Relaxed structures: Y3Zr3TaN8

One point defect at a time was put into Y3Zr3TaN8: Zr vacancy; Y-on-Zr antisite; Ta-on-Zr antisite. The perfect cell has 30 atoms. Its lattice was held, and the atoms relaxed.

Y3Zr3TaN8 (R-3m), relaxed in r2SCAN:
{"group": "R-3m", "cell": {"a": 6.518, "c": 16.543}, "sites": [["N", "6c", 0, 0, 0.2559], ["N", "18h", 0.0199, 0.51, 0.738], ["Ta", "3a", 0, 0, 0], ["Y", "9d", 0, 0.5, 0.5], ["Zr", "9e", 0, 0.5, 0]]}

Y3Zr3TaN8 (R-3m), relaxed in PBEsol:
{"group": "R-3m", "cell": {"a": 6.47, "c": 16.426}, "sites": [["N", "6c", 0, 0, 0.2559], ["N", "18h", 0.0186, 0.5093, 0.7384], ["Ta", "3a", 0, 0, 0], ["Y", "9d", 0, 0.5, 0.5], ["Zr", "9e", 0, 0.5, 0]]}

Y3Zr3TaN8 (R-3m), relaxed in r2SCAN+rVV10:
{"group": "R-3m", "cell": {"a": 6.504, "c": 16.506}, "sites": [["N", "6c", 0, 0, 0.2559], ["N", "18h", 0.0196, 0.5098, 0.7381], ["Ta", "3a", 0, 0, 0], ["Y", "9d", 0, 0.5, 0.5], ["Zr", "9e", 0, 0.5, 0]]}

A neutral Zr vacancy in Y3Zr3TaN8 (R-3m), 30-atom cell, relaxed in r2SCAN:
{"group": "C2/m", "cell": {"a": 11.289, "b": 6.518, "c": 11.653, "beta": 108.84}, "sites": [["N", "4i", 0.1201, 0.5, 0.3912], ["N", "4i", 0.1227, 0, 0.8931], ["N", "4i", 0.1289, 0.5, 0.8866], ["N", "4i", 0.1354, 0, 0.3786], ["N", "8j", 0.1133, 0.2364, 0.1018], ["N", "8j", 0.1217, 0.2845, 0.6119], ["Ta", "2a", 0, 0, 0], ["Ta", "2d", 0, 0.5, 0.5], ["Y", "4i", 0.2477, 0, 0.2531], ["Y", "8j", 0.0061, 0.241, 0.7348], ["Zr", "2b", 0, 0.5, 0], ["Zr", "4e", 0.25, 0.25, 0], ["Zr", "4f", 0.25, 0.25, 0.5]]}

A neutral Zr vacancy in Y3Zr3TaN8 (R-3m), 30-atom cell, relaxed in PBEsol:
{"group": "C2/m", "cell": {"a": 11.207, "b": 6.47, "c": 11.57, "beta": 108.84}, "sites": [["N", "4i", 0.1208, 0.5, 0.3907], ["N", "4i", 0.1228, 0, 0.8926], ["N", "4i", 0.1283, 0.5, 0.8859], ["N", "4i", 0.1353, 0, 0.3789], ["N", "8j", 0.1137, 0.2374, 0.103], ["N", "8j", 0.1217, 0.2836, 0.6122], ["Ta", "2a", 0, 0, 0], ["Ta", "2d", 0, 0.5, 0.5], ["Y", "4i", 0.2476, 0, 0.2525], ["Y", "8j", 0.0054, 0.2419, 0.7363], ["Zr", "2b", 0, 0.5, 0], ["Zr", "4e", 0.25, 0.25, 0], ["Zr", "4f", 0.25, 0.25, 0.5]]}

A neutral Zr vacancy in Y3Zr3TaN8 (R-3m), 30-atom cell, relaxed in r2SCAN+rVV10:
{"group": "C2/m", "cell": {"a": 11.265, "b": 6.504, "c": 11.627, "beta": 108.84}, "sites": [["N", "4i", 0.1202, 0.5, 0.3909], ["N", "4i", 0.1228, 0, 0.8931], ["N", "4i", 0.1288, 0.5, 0.8865], ["N", "4i", 0.1353, 0, 0.3788], ["N", "8j", 0.1133, 0.2366, 0.1023], ["N", "8j", 0.1217, 0.284, 0.6119], ["Ta", "2a", 0, 0, 0], ["Ta", "2d", 0, 0.5, 0.5], ["Y", "4i", 0.2478, 0, 0.253], ["Y", "8j", 0.006, 0.241, 0.7351], ["Zr", "2b", 0, 0.5, 0], ["Zr", "4e", 0.25, 0.25, 0], ["Zr", "4f", 0.25, 0.25, 0.5]]}

A neutral Y-on-Zr antisite in Y3Zr3TaN8 (R-3m), 30-atom cell, relaxed in r2SCAN:
{"group": "C2/m", "cell": {"a": 11.289, "b": 6.518, "c": 11.653, "beta": 108.84}, "sites": [["N", "4i", 0.1209, 0, 0.8927], ["N", "4i", 0.1219, 0.5, 0.3924], ["N", "4i", 0.1273, 0.5, 0.8839], ["N", "4i", 0.1324, 0, 0.3811], ["N", "8j", 0.1138, 0.2355, 0.1062], ["N", "8j", 0.1171, 0.2741, 0.6092], ["Ta", "2a", 0, 0, 0], ["Ta", "2d", 0, 0.5, 0.5], ["Y", "2c", 0, 0, 0.5], ["Y", "4i", 0.2488, 0.5, 0.7505], ["Y", "8j", 0.0009, 0.251, 0.2494], ["Zr", "2b", 0, 0.5, 0], ["Zr", "4e", 0.25, 0.25, 0], ["Zr", "4f", 0.25, 0.25, 0.5]]}

A neutral Y-on-Zr antisite in Y3Zr3TaN8 (R-3m), 30-atom cell, relaxed in PBEsol:
{"group": "C2/m", "cell": {"a": 11.207, "b": 6.47, "c": 11.57, "beta": 108.84}, "sites": [["N", "4i", 0.1214, 0, 0.8922], ["N", "4i", 0.1223, 0.5, 0.3918], ["N", "4i", 0.1274, 0.5, 0.884], ["N", "4i", 0.1323, 0, 0.3811], ["N", "8j", 0.1143, 0.2365, 0.1068], ["N", "8j", 0.1176, 0.2731, 0.6099], ["Ta", "2a", 0, 0, 0], ["Ta", "2d", 0, 0.5, 0.5], ["Y", "2c", 0, 0, 0.5], ["Y", "4i", 0.2489, 0.5, 0.7507], ["Y", "8j", 0.0009, 0.251, 0.2496], ["Zr", "2b", 0, 0.5, 0], ["Zr", "4e", 0.25, 0.25, 0], ["Zr", "4f", 0.25, 0.25, 0.5]]}

A neutral Y-on-Zr antisite in Y3Zr3TaN8 (R-3m), 30-atom cell, relaxed in r2SCAN+rVV10:
{"group": "C2/m", "cell": {"a": 11.265, "b": 6.504, "c": 11.627, "beta": 108.84}, "sites": [["N", "4i", 0.121, 0, 0.8925], ["N", "4i", 0.122, 0.5, 0.3922], ["N", "4i", 0.1274, 0.5, 0.8839], ["N", "4i", 0.1323, 0, 0.3811], ["N", "8j", 0.1139, 0.2358, 0.1064], ["N", "8j", 0.1173, 0.2738, 0.6094], ["Ta", "2a", 0, 0, 0], ["Ta", "2d", 0, 0.5, 0.5], ["Y", "2c", 0, 0, 0.5], ["Y", "4i", 0.2489, 0.5, 0.7507], ["Y", "8j", 0.0008, 0.2509, 0.2495], ["Zr", "2b", 0, 0.5, 0], ["Zr", "4e", 0.25, 0.25, 0], ["Zr", "4f", 0.25, 0.25, 0.5]]}

A neutral Ta-on-Zr antisite in Y3Zr3TaN8 (R-3m), 30-atom cell, relaxed in r2SCAN:
{"group": "C2/m", "cell": {"a": 11.289, "b": 6.518, "c": 11.653, "beta": 108.84}, "sites": [["N", "4i", 0.1204, 0.5, 0.3938], ["N", "4i", 0.1215, 0, 0.8934], ["N", "4i", 0.1245, 0, 0.3861], ["N", "4i", 0.1282, 0.5, 0.883], ["N", "8j", 0.1116, 0.2557, 0.6047], ["N", "8j", 0.1141, 0.2349, 0.1075], ["Ta", "2a", 0, 0, 0], ["Ta", "2c", 0, 0, 0.5], ["Ta", "2d", 0, 0.5, 0.5], ["Y", "4i", 0.2491, 0, 0.2507], ["Y", "8j", 0.001, 0.2488, 0.7493], ["Zr", "2b", 0, 0.5, 0], ["Zr", "4e", 0.25, 0.25, 0], ["Zr", "4f", 0.25, 0.25, 0.5]]}

A neutral Ta-on-Zr antisite in Y3Zr3TaN8 (R-3m), 30-atom cell, relaxed in PBEsol:
{"group": "C2/m", "cell": {"a": 11.207, "b": 6.47, "c": 11.57, "beta": 108.84}, "sites": [["N", "4i", 0.1209, 0.5, 0.3932], ["N", "4i", 0.1218, 0, 0.8927], ["N", "4i", 0.1244, 0, 0.3862], ["N", "4i", 0.1282, 0.5, 0.883], ["N", "8j", 0.1122, 0.2548, 0.6054], ["N", "8j", 0.1147, 0.2358, 0.1081], ["Ta", "2a", 0, 0, 0], ["Ta", "2c", 0, 0, 0.5], ["Ta", "2d", 0, 0.5, 0.5], ["Y", "4i", 0.2493, 0, 0.2508], ["Y", "8j", 0.0009, 0.2489, 0.7495], ["Zr", "2b", 0, 0.5, 0], ["Zr", "4e", 0.25, 0.25, 0], ["Zr", "4f", 0.25, 0.25, 0.5]]}

A neutral Ta-on-Zr antisite in Y3Zr3TaN8 (R-3m), 30-atom cell, relaxed in r2SCAN+rVV10:
{"group": "C2/m", "cell": {"a": 11.265, "b": 6.504, "c": 11.627, "beta": 108.84}, "sites": [["N", "4i", 0.1205, 0.5, 0.3936], ["N", "4i", 0.1215, 0, 0.8932], ["N", "4i", 0.1245, 0, 0.3862], ["N", "4i", 0.1282, 0.5, 0.883], ["N", "8j", 0.1118, 0.2555, 0.605], ["N", "8j", 0.1143, 0.2351, 0.1077], ["Ta", "2a", 0, 0, 0], ["Ta", "2c", 0, 0, 0.5], ["Ta", "2d", 0, 0.5, 0.5], ["Y", "4i", 0.2492, 0, 0.2509], ["Y", "8j", 0.001, 0.2488, 0.7493], ["Zr", "2b", 0, 0.5, 0], ["Zr", "4e", 0.25, 0.25, 0], ["Zr", "4f", 0.25, 0.25, 0.5]]}
